Crystal record: HfZr3STe7 (P3m1)

The starting structure is that of ZrTe2 (P-3m1), with 1/8 of the Te replaced by S and 1/4 of the Zr replaced by Hf in one ordered arrangement.

How was it computed?
The geometry is from r2SCAN+D3(BJ) (VASP, 450 eV cutoff) under symmetry constraints. Single-point runs followed with the hybrid HSE06+D3(BJ) (VASP) and MGGAC (VASP). Values from rev-vdW-DF2 (VASP) follow a separate relaxation.

Computing times, on virtual CPUs of a shared Intel Xeon server
Method | k-points | One run
r2SCAN+D3(BJ) (VASP) | 10×10×1 | not given
r2SCAN+D3(BJ) (GPAW) | 10×10×1 | 4.3 min on 8 CPUs
rev-vdW-DF2 (VASP) | 10×10×1 | not given
MGGAC (VASP) | 10×10×1 | not given
r2SCAN+rVV10 (VASP) | 10×10×1 | not given
HSE12 (VASP) | 10×10×1 | not given
HSE06+D3(BJ) (VASP) | 10×10×1 | not given
One run is the wall time to compute the 12-atom cell from scratch, at fixed geometry with those k-points, plus any analysis of its bands, orbitals and charges, which differs between methods. HSE12 (VASP) takes its exact exchange from every second k-point along each axis. HSE06+D3(BJ) (VASP) takes its exact exchange from every second k-point along each axis.

The formation energy's elemental references include the S8 molecule. HSE06+D3(BJ) tends to make a metal's bands too wide and its moments too large, so a GGA is often nearer to measurement. MGGAC is a meta-GGA whose exchange comes from a model hole and depends on the kinetic energy density alone. The density of states is a broadened average over interpolated bands, and can be 20% or more from the value at the Fermi level itself.

Where are the atoms?
The crystal is trigonal (P3m1). Its primitive cell in extended XYZ format, in Å:
12
Lattice="3.9371 0 0 -1.9686 3.4096 0 0 0 26.6014" pbc="T T T"
S 1.969 1.137 18.397
Zr 0 0 6.696
Zr 0 0 13.465
Zr 0 0 19.619
Te 1.969 1.137 4.904
Te 0 2.273 1.666
Te 1.969 1.137 11.676
Te 0 2.273 8.487
Te 0 2.273 15.259
Te 1.969 1.137 24.756
Te 0 2.273 21.474
Hf 0 0 26.511

What does the calculation predict?
Method | Formation energy (eV/atom) | Volume per atom (Å³) | Density of states within 0.4 eV of E_F (states/eV per atom)
r2SCAN+D3(BJ) | −1.135 | 29.76 | 0.25
HSE06+D3(BJ) | n/a | n/a | 0.16
rev-vdW-DF2 | −0.972 | 28.87 | 0.34
MGGAC | n/a | n/a | 0.19

It has no band gap in r2SCAN+D3(BJ), and the states at the Fermi level are mainly Zr d and Te p. It has none in HSE12 or HSE06+D3(BJ) either.